Relaxed structures: Al4NPAs2

One point defect at a time was put into Al4NPAs2: As-on-Al antisite (next to 1 N); As vacancy; Al interstitial. The perfect cell has 32 atoms. Its lattice was held, and the atoms relaxed.

A neutral As-on-Al antisite (next to 1 N) in Al4NPAs2 (Pmm2), 32-atom cell, relaxed in r2SCAN:
32
Lattice="-7.4865 0 -5.2123 7.4865 0 -5.2123 0 -7.5828 -5.2123" pbc="T T T"
As 0 -5.631 -14.101
Al -1.908 -3.761 -11.676
Al 1.908 -3.761 -11.676
As -1.879 -5.846 -10.51
As 1.879 -5.846 -10.51
As -5.598 -5.78 -10.426
As 5.598 -5.78 -10.426
Al 0 -5.963 -8.987
Al -3.708 -5.997 -8.913
Al 3.708 -5.997 -8.913
Al 0 -1.776 -8.911
Al -3.743 -1.596 -8.911
Al 3.743 -1.596 -8.911
N 0 -7.523 -7.866
P -3.726 -3.801 -7.872
P 3.726 -3.801 -7.872
P 0 -3.902 -7.85
N 0 -0.484 -7.619
Al -1.699 -0.1 -6.878
Al 1.699 -0.1 -6.878
Al -1.872 -3.764 -6.48
Al 1.872 -3.764 -6.48
As -1.909 -1.776 -5.189
As 1.909 -1.776 -5.189
As -5.618 -1.73 -5.212
As 5.618 -1.73 -5.212
Al 0 -1.48 -3.787
P 0 -3.512 -2.623
N -3.645 0 -2.644
N 3.645 0 -2.644
Al -1.829 -0.001 -1.696
Al 1.829 -0.001 -1.696

A neutral As-on-Al antisite (next to 1 N) in Al4NPAs2 (Pmm2), 32-atom cell, relaxed in PBEsol:
32
Lattice="-7.4707 0 -5.1952 7.4707 0 -5.1952 0 -7.587 -5.1952" pbc="T T T"
As 0 -5.701 -13.999
Al -1.896 -3.77 -11.636
Al 1.896 -3.77 -11.636
As -1.879 -5.864 -10.476
As 1.879 -5.864 -10.476
As -5.597 -5.809 -10.383
As 5.597 -5.809 -10.383
Al 0 -5.96 -8.95
Al -3.707 -6.003 -8.877
Al 3.707 -6.003 -8.877
Al 0 -1.763 -8.89
Al -3.729 -1.609 -8.872
Al 3.729 -1.609 -8.872
N 0 -7.516 -7.825
P 0 -3.888 -7.826
P -3.712 -3.812 -7.842
P 3.712 -3.812 -7.842
N 0 -0.41 -7.642
Al -1.762 -0.086 -6.912
Al 1.762 -0.086 -6.912
Al -1.86 -3.769 -6.433
Al 1.86 -3.769 -6.433
As -5.601 -1.731 -5.203
As -1.903 -1.749 -5.181
As 1.903 -1.749 -5.181
As 5.601 -1.731 -5.203
Al 0 -1.467 -3.767
P 0 -3.51 -2.625
N -3.691 -0.005 -2.613
N 3.691 -0.005 -2.613
Al -1.83 -0.003 -1.702
Al 1.83 -0.003 -1.702

A neutral As vacancy in Al4NPAs2 (Pmm2), 32-atom cell, relaxed in r2SCAN:
31
Lattice="-7.4865 0 -5.2123 7.4865 0 -5.2123 0 -7.5828 -5.2123" pbc="T T T"
Al 0.342 -5.972 -14.054
P 0.017 -3.776 -12.997
Al -1.887 -7.569 -12.117
Al -1.913 -3.819 -11.661
Al 1.872 -3.674 -11.586
As -2.127 -5.847 -10.397
As 1.872 -5.836 -10.431
Al -0.101 -5.965 -8.995
Al 3.845 -5.965 -8.995
Al -0.004 -1.576 -8.927
Al -4.086 -5.972 -8.841
N -0.025 -7.555 -7.901
N 3.768 -7.555 -7.901
P 0.007 -3.807 -7.893
P 3.736 -3.807 -7.893
P -3.76 -3.776 -7.784
N 0.006 -0.013 -7.806
N 3.738 -0.013 -7.806
Al 1.872 -7.315 -6.982
Al -1.856 -7.569 -6.904
Al 1.872 -0.066 -6.869
Al 1.872 -4.16 -6.502
Al -1.831 -3.819 -6.448
As 1.872 -1.963 -5.256
As -1.616 -5.847 -5.185
As -1.864 -1.759 -5.223
As 5.608 -1.759 -5.223
As -5.615 -1.491 -5.237
Al -3.739 -1.576 -3.715
Al 0.022 -1.621 -3.721
Al 3.721 -1.621 -3.721

A neutral As vacancy in Al4NPAs2 (Pmm2), 32-atom cell, relaxed in PBEsol:
31
Lattice="-7.4707 0 -5.1952 7.4707 0 -5.1952 0 -7.587 -5.1952" pbc="T T T"
Al 0.373 -5.979 -14.009
P 0.017 -3.779 -12.959
Al -1.877 -7.567 -12.099
Al -1.917 -3.824 -11.622
Al 1.868 -3.669 -11.535
As -2.146 -5.858 -10.362
As 1.868 -5.85 -10.399
Al -0.113 -5.963 -8.965
Al 3.848 -5.963 -8.965
Al -0.003 -1.573 -8.888
Al -4.108 -5.979 -8.814
N -0.027 -7.55 -7.868
N 3.762 -7.55 -7.868
P 0.02 -3.803 -7.877
P 3.715 -3.803 -7.877
P -3.752 -3.779 -7.763
N 0.01 -0.008 -7.769
N 3.725 -0.008 -7.769
Al 1.868 -7.271 -6.971
Al -1.858 -7.567 -6.904
Al 1.868 -0.089 -6.846
Al 1.868 -4.244 -6.465
Al -1.818 -3.824 -6.426
As -1.589 -5.858 -5.167
As 1.868 -2.006 -5.25
As -1.855 -1.752 -5.21
As 5.59 -1.752 -5.21
As -5.603 -1.462 -5.23
Al -3.733 -1.573 -3.693
Al 0.032 -1.615 -3.693
Al 3.703 -1.615 -3.693

A neutral Al interstitial in Al4NPAs2 (Pmm2), 32-atom cell, relaxed in r2SCAN:
33
Lattice="-7.4865 0 -5.2123 7.4865 0 -5.2123 0 -7.5828 -5.2123" pbc="T T T"
Al -0.017 -5.953 -14.182
N -0.043 -7.568 -13.112
N -3.516 -7.541 -13.134
Al -1.794 -7.573 -12.142
Al -1.854 -3.861 -11.667
As -5.602 -5.802 -10.479
As 1.959 -5.795 -10.535
As -1.811 -5.895 -10.365
Al 0.189 -5.91 -8.964
Al 3.838 -5.936 -9.013
Al -3.785 -5.976 -8.946
Al -3.76 -1.641 -8.896
Al -0.004 -1.608 -8.941
N 0.723 -7.453 -7.977
N 3.324 -0.054 -7.968
P -3.733 -3.809 -7.866
P 0.05 -3.763 -7.878
P 3.766 -3.789 -7.883
Al 2.339 -7.477 -6.971
Al 4.83 -0.229 -6.885
Al 1.676 -0.012 -6.922
Al -5.636 -3.793 -6.56
Al -1.841 -3.775 -6.511
Al 1.905 -3.741 -6.471
As -1.843 -5.908 -5.374
As -5.685 -1.71 -5.381
As -1.87 -1.736 -5.242
As 1.846 -1.73 -5.21
As 5.551 -1.84 -5.143
Al -3.841 -1.655 -3.834
Al -0.018 -1.48 -3.661
P -0.035 -3.763 -2.702
Al -0.28 -0.129 -1.219

A neutral Al interstitial in Al4NPAs2 (Pmm2), 32-atom cell, relaxed in PBEsol:
33
Lattice="-7.4707 0 -5.1952 7.4707 0 -5.1952 0 -7.587 -5.1952" pbc="T T T"
Al -0.062 -5.938 -14.102
N -0.041 -7.564 -13.059
N -3.489 -7.537 -13.114
Al -1.787 -7.576 -12.122
Al -1.834 -3.88 -11.615
As 1.955 -5.798 -10.491
As -5.622 -5.825 -10.447
As -1.818 -5.925 -10.317
Al 3.854 -5.927 -8.984
Al -3.798 -5.999 -8.907
Al 0.175 -5.924 -8.903
Al 0.026 -1.628 -8.845
N 0.67 -7.453 -7.877
P -3.722 -3.802 -7.906
P 0.072 -3.779 -7.854
N 3.313 -0.072 -7.946
P 3.763 -3.787 -7.848
Al 2.358 -7.487 -6.978
Al 4.933 -0.284 -7.033
Al 1.684 -0.023 -6.895
Al -5.625 -3.808 -6.582
Al -1.841 -3.774 -6.532
Al 1.903 -3.724 -6.419
As -1.853 -5.937 -5.438
As -5.687 -1.72 -5.393
As -1.889 -1.747 -5.25
As 5.604 -1.812 -5.154
As 1.773 -1.711 -5.145
Al -3.86 -1.672 -3.83
Al 3.724 -1.612 -3.715
Al -0.129 -1.432 -3.566
P -0.053 -3.751 -2.721
Al -0.168 -0.071 -1.004
